Relaxed structures: HfTiS4

In a sheet of HfTiS4, one Hf atom in 6 was replaced by Nb or Ta. All runs used one cell of 36 atoms, in which the atoms and the in-plane lattice relaxed.

A sheet of HfTiS4, relaxed in r2SCAN:
36
Lattice="6.1359 10.6326 0 -12.2719 0 0 0 0 15.9057" pbc="T T F"
S -7.223 1.772 6.519
S -1.088 1.772 6.519
S -7.223 5.316 6.519
S -1.088 5.316 6.519
S -1.088 8.86 6.519
S 5.048 8.86 6.519
S -10.163 0 6.556
S -4.027 0 6.556
S -10.163 3.544 6.556
S -4.027 3.544 6.556
S -4.027 7.088 6.556
S 2.109 7.088 6.556
Hf -6.136 0 7.953
Hf 0 0 7.953
Ti -9.204 1.772 7.953
Ti -3.068 1.772 7.953
Hf -6.136 3.544 7.953
Hf 0 3.544 7.953
Ti -3.068 5.316 7.953
Ti 3.068 5.316 7.953
Hf -6.136 7.088 7.953
Hf 0 7.088 7.953
Ti -3.068 8.86 7.953
Ti 3.068 8.86 7.953
S -8.245 0 9.349
S -2.109 0 9.349
S -8.245 3.544 9.349
S -2.109 3.544 9.349
S -2.109 7.088 9.349
S 4.027 7.088 9.349
S -11.184 1.772 9.387
S -5.048 1.772 9.387
S -5.048 5.316 9.387
S 1.088 5.316 9.387
S -5.048 8.86 9.387
S 1.088 8.86 9.387

A sheet of HfTiS4, relaxed in PBEsol:
36
Lattice="6.0391 10.4594 0 -12.0781 0 0 0 0 15.9057" pbc="T T F"
S -9.998 0 6.544
S -3.959 0 6.544
S -7.114 1.743 6.503
S -1.075 1.743 6.503
S -9.998 3.486 6.544
S -3.959 3.486 6.544
S -7.114 5.23 6.503
S -1.075 5.23 6.503
S -3.959 6.973 6.544
S 2.08 6.973 6.544
S -1.075 8.716 6.503
S 4.964 8.716 6.503
Hf -6.039 0 7.953
Hf 0 0 7.953
Ti -9.059 1.743 7.953
Ti -3.02 1.743 7.953
Hf -6.039 3.486 7.953
Hf 0 3.486 7.953
Ti -3.02 5.23 7.953
Ti 3.02 5.23 7.953
Hf -6.039 6.973 7.953
Hf 0 6.973 7.953
Ti -3.02 8.716 7.953
Ti 3.02 8.716 7.953
S -8.119 0 9.361
S -2.08 0 9.361
S -11.003 1.743 9.403
S -4.964 1.743 9.403
S -8.119 3.486 9.361
S -2.08 3.486 9.361
S -4.964 5.23 9.403
S 1.075 5.23 9.403
S -2.08 6.973 9.361
S 3.959 6.973 9.361
S -4.964 8.716 9.403
S 1.075 8.716 9.403

A sheet of HfTiS4, relaxed in r2SCAN+D3(BJ)-ATM:
36
Lattice="6.114 10.594 0 -12.228 0 0 0 0 15.9057" pbc="T T F"
S -7.198 1.766 6.515
S -1.084 1.766 6.515
S -7.198 5.297 6.515
S -1.084 5.297 6.515
S -1.084 8.828 6.515
S 5.03 8.828 6.515
S -10.126 0 6.553
S -4.012 0 6.553
S -10.126 3.531 6.553
S -4.012 3.531 6.553
S -4.012 7.063 6.553
S 2.102 7.063 6.553
Hf -6.114 0 7.953
Hf 0 0 7.953
Ti -9.171 1.766 7.953
Ti -3.057 1.766 7.953
Hf -6.114 3.531 7.953
Hf 0 3.531 7.953
Ti -3.057 5.297 7.953
Ti 3.057 5.297 7.953
Hf -6.114 7.063 7.953
Hf 0 7.063 7.953
Ti -3.057 8.828 7.953
Ti 3.057 8.828 7.953
S -8.216 0 9.353
S -2.102 0 9.353
S -11.144 1.766 9.391
S -5.03 1.766 9.391
S -8.216 3.531 9.353
S -2.102 3.531 9.353
S -5.03 5.297 9.391
S 1.084 5.297 9.391
S -2.102 7.063 9.353
S 4.012 7.063 9.353
S -5.03 8.828 9.391
S 1.084 8.828 9.391

A sheet of HfTiS4, relaxed in HSE06:
36
Lattice="6.1195 10.6019 0 -12.239 0 0 0 0 15.9057" pbc="T T F"
S -7.213 1.767 6.518
S -1.094 1.767 6.518
S -7.213 5.301 6.518
S -1.094 5.301 6.518
S -1.094 8.835 6.518
S 5.026 8.835 6.518
S -10.127 0 6.558
S -4.008 0 6.558
S -10.127 3.534 6.558
S -4.008 3.534 6.558
S -4.008 7.068 6.558
S 2.112 7.068 6.558
Hf -6.119 0 7.953
Hf 0 0 7.953
Ti -9.179 1.767 7.953
Ti -3.06 1.767 7.953
Hf -6.119 3.534 7.953
Hf 0 3.534 7.953
Ti -3.06 5.301 7.953
Ti 3.06 5.301 7.953
Hf -6.119 7.068 7.953
Hf 0 7.068 7.953
Ti -3.06 8.835 7.953
Ti 3.06 8.835 7.953
S -8.231 0 9.348
S -2.112 0 9.348
S -8.231 3.534 9.348
S -2.112 3.534 9.348
S -2.112 7.068 9.348
S 4.008 7.068 9.348
S -11.145 1.767 9.388
S -5.026 1.767 9.388
S -5.026 5.301 9.388
S 1.094 5.301 9.388
S -5.026 8.835 9.388
S 1.094 8.835 9.388

Nb substituting for Hf in a sheet of HfTiS4, 1 in 6, relaxed in r2SCAN:
36
Lattice="6.0945 10.5629 0 -12.189 0 0 0 0 15.9057" pbc="T T F"
S -1.048 1.708 6.514
S -7.182 1.759 6.501
S -10.101 3.518 6.541
S -7.167 5.292 6.503
S -1.073 5.271 6.503
S -4.007 7.045 6.541
S -1.087 8.804 6.501
S 5.047 8.855 6.514
S -10.163 0 6.557
S -3.988 0 6.553
S -3.992 3.509 6.553
S 2.103 7.054 6.553
Ti -9.144 1.763 7.944
Ti -3.05 8.8 7.944
Hf -6.095 0 7.953
Nb 0 0 7.953
Ti -3.045 1.763 7.962
Hf -6.095 3.519 7.953
Hf 0 3.519 7.953
Ti -3.047 5.281 7.953
Ti 3.047 5.281 7.953
Hf -6.095 7.044 7.953
Hf 0 7.044 7.953
Ti 3.05 8.8 7.962
S -2.026 0 9.349
S -8.201 0 9.353
S -11.141 1.708 9.392
S -5.007 1.759 9.405
S -8.197 3.509 9.353
S -2.088 3.518 9.364
S -5.022 5.292 9.403
S 1.073 5.271 9.403
S 4.007 7.045 9.364
S -2.103 7.054 9.353
S 1.087 8.804 9.405
S -5.047 8.855 9.392

Nb substituting for Hf in a sheet of HfTiS4, 1 in 6, relaxed in PBEsol:
36
Lattice="5.9909 10.3795 0 -11.9819 0 0 0 0 15.9057" pbc="T T F"
S -9.986 0 6.544
S -3.915 0 6.537
S -7.066 1.728 6.483
S -1.037 1.678 6.498
S -3.92 3.448 6.538
S -9.925 3.457 6.527
S -7.05 5.2 6.485
S -1.06 5.18 6.485
S -3.934 6.923 6.527
S 2.071 6.932 6.538
S -1.075 8.651 6.483
S 4.954 8.701 6.498
Ti -8.99 1.731 7.945
Ti -3 8.648 7.945
Hf -5.991 0 7.953
Nb 0 0 7.953
Ti -2.991 1.731 7.961
Hf -5.991 3.459 7.953
Hf 0 3.455 7.953
Ti -2.995 5.19 7.953
Ti 2.995 5.19 7.953
Hf -5.991 6.925 7.953
Hf 0 6.921 7.953
Ti 3 8.648 7.961
S -8.067 0 9.369
S -1.996 0 9.362
S -10.945 1.678 9.408
S -4.916 1.728 9.423
S -8.062 3.448 9.368
S -2.057 3.457 9.379
S -4.931 5.2 9.421
S 1.06 5.18 9.421
S -2.071 6.932 9.368
S 3.934 6.923 9.379
S -4.954 8.701 9.408
S 1.075 8.651 9.423

Nb substituting for Hf in a sheet of HfTiS4, 1 in 6, relaxed in HSE06:
36
Lattice="6.0696 10.5227 0 -12.1392 0 0 0 0 15.9057" pbc="T T F"
S -1.049 1.694 6.513
S -7.164 1.751 6.499
S -10.052 3.503 6.541
S -7.148 5.272 6.502
S -1.078 5.25 6.502
S -3.983 7.019 6.541
S -1.094 8.772 6.499
S 5.021 8.829 6.513
S -10.121 0 6.558
S -3.961 0 6.553
S -3.965 3.495 6.555
S 2.104 7.028 6.555
Ti -9.115 1.751 7.944
Ti -3.046 8.771 7.944
Hf -6.07 0 7.953
Nb 0 0 7.953
Ti -3.024 1.751 7.961
Hf -6.07 3.502 7.953
Hf 0 3.505 7.953
Ti -3.035 5.261 7.953
Ti 3.035 5.261 7.953
Hf -6.07 7.018 7.953
Hf 0 7.021 7.953
Ti 3.046 8.771 7.961
S -2.019 0 9.348
S -8.178 0 9.353
S -11.09 1.694 9.393
S -4.975 1.751 9.407
S -8.174 3.495 9.351
S -2.087 3.503 9.364
S -4.991 5.272 9.404
S 1.078 5.25 9.404
S -2.104 7.028 9.351
S 3.983 7.019 9.364
S -5.021 8.829 9.393
S 1.094 8.772 9.407

Ta substituting for Hf in a sheet of HfTiS4, 1 in 6, relaxed in r2SCAN:
36
Lattice="6.0958 10.562 0 -12.1915 0 0 0 0 15.9057" pbc="T T F"
S -1.038 1.699 6.519
S -7.184 1.759 6.498
S -10.102 3.519 6.544
S -7.168 5.291 6.501
S -1.072 5.271 6.501
S -4.006 7.043 6.544
S -1.088 8.803 6.498
S 5.058 8.863 6.519
S -10.178 0 6.56
S -3.99 0 6.556
S -3.993 3.505 6.551
S 2.102 7.057 6.551
Ti -9.136 1.767 7.943
Ti -3.04 8.795 7.943
Hf -6.096 0 7.953
Ta 0 0 7.953
Ti -3.056 1.767 7.963
Hf -6.096 3.522 7.953
Hf 0 3.523 7.953
Ti -3.048 5.281 7.953
Ti 3.048 5.281 7.953
Hf -6.096 7.039 7.953
Hf 0 7.04 7.953
Ti 3.04 8.795 7.963
S -2.013 0 9.346
S -8.201 0 9.35
S -11.153 1.699 9.387
S -5.007 1.759 9.407
S -8.198 3.505 9.354
S -2.089 3.519 9.362
S -5.024 5.291 9.405
S 1.072 5.271 9.405
S 4.006 7.043 9.362
S -2.102 7.057 9.354
S 1.088 8.803 9.407
S -5.058 8.863 9.387

Ta substituting for Hf in a sheet of HfTiS4, 1 in 6, relaxed in PBEsol:
36
Lattice="5.993 10.3814 0 -11.986 0 0 0 0 15.9057" pbc="T T F"
S -9.999 0 6.546
S -3.918 0 6.54
S -7.069 1.729 6.481
S -1.03 1.672 6.502
S -3.922 3.446 6.537
S -9.928 3.459 6.528
S -7.053 5.2 6.483
S -1.06 5.181 6.483
S -3.935 6.922 6.528
S 2.071 6.936 6.537
S -1.076 8.653 6.481
S 4.963 8.709 6.502
Ti -8.984 1.736 7.943
Ti -2.991 8.645 7.943
Hf -5.993 0 7.953
Ta 0 0 7.953
Ti -3.002 1.736 7.963
Hf -5.993 3.462 7.953
Hf 0 3.459 7.953
Ti -2.996 5.191 7.953
Ti 2.996 5.191 7.953
Hf -5.993 6.922 7.953
Hf 0 6.919 7.953
Ti 2.991 8.645 7.963
S -8.068 0 9.366
S -1.987 0 9.36
S -10.956 1.672 9.404
S -4.917 1.729 9.425
S -8.064 3.446 9.369
S -2.058 3.459 9.377
S -4.933 5.2 9.422
S 1.06 5.181 9.422
S -2.071 6.936 9.369
S 3.935 6.922 9.377
S -4.963 8.709 9.404
S 1.076 8.653 9.425

Ta substituting for Hf in a sheet of HfTiS4, 1 in 6, relaxed in r2SCAN+D3(BJ)-ATM:
36
Lattice="6.0728 10.5233 0 -12.1456 0 0 0 0 15.9057" pbc="T T F"
S -1.035 1.693 6.516
S -7.157 1.752 6.495
S -10.064 3.506 6.54
S -3.978 3.492 6.548
S -7.141 5.271 6.497
S -1.068 5.252 6.497
S -3.991 7.017 6.54
S 2.095 7.031 6.548
S -1.085 8.771 6.495
S 5.038 8.83 6.516
S -10.139 0 6.555
S -3.975 0 6.552
Ti -9.102 1.76 7.943
Ti -3.029 8.763 7.943
Hf -6.073 0 7.953
Ta 0 0 7.953
Ti -3.043 1.76 7.963
Hf -6.073 3.508 7.953
Hf 0 3.51 7.953
Ti -3.036 5.262 7.953
Ti 3.036 5.262 7.953
Hf -6.073 7.013 7.953
Hf 0 7.015 7.953
Ti 3.029 8.763 7.963
S -8.171 0 9.354
S -2.007 0 9.35
S -11.111 1.693 9.39
S -4.988 1.752 9.411
S -8.168 3.492 9.358
S -2.082 3.506 9.366
S -5.004 5.271 9.408
S 1.068 5.252 9.408
S -2.095 7.031 9.358
S 3.991 7.017 9.366
S -5.038 8.83 9.39
S 1.085 8.771 9.411

Ta substituting for Hf in a sheet of HfTiS4, 1 in 6, relaxed in HSE06:
36
Lattice="6.0704 10.5213 0 -12.1408 0 0 0 0 15.9057" pbc="T T F"
S -1.041 1.688 6.516
S -7.166 1.751 6.495
S -10.052 3.505 6.544
S -7.148 5.271 6.498
S -1.078 5.25 6.498
S -3.981 7.016 6.544
S -1.095 8.77 6.495
S 5.029 8.833 6.516
S -10.132 0 6.559
S -3.964 0 6.556
S -3.966 3.491 6.553
S 2.104 7.031 6.553
Ti -9.103 1.758 7.943
Ti -3.033 8.763 7.943
Hf -6.07 0 7.953
Ta 0 0 7.953
Ti -3.038 1.758 7.963
Hf -6.07 3.505 7.953
Hf 0 3.509 7.953
Ti -3.035 5.261 7.953
Ti 3.035 5.261 7.953
Hf -6.07 7.012 7.953
Hf 0 7.016 7.953
Ti 3.033 8.763 7.963
S -8.177 0 9.35
S -2.009 0 9.347
S -11.099 1.688 9.39
S -4.975 1.751 9.41
S -8.174 3.491 9.353
S -2.089 3.505 9.362
S -4.993 5.271 9.407
S 1.078 5.25 9.407
S -2.104 7.031 9.353
S 3.981 7.016 9.362
S -5.029 8.833 9.39
S 1.095 8.77 9.41
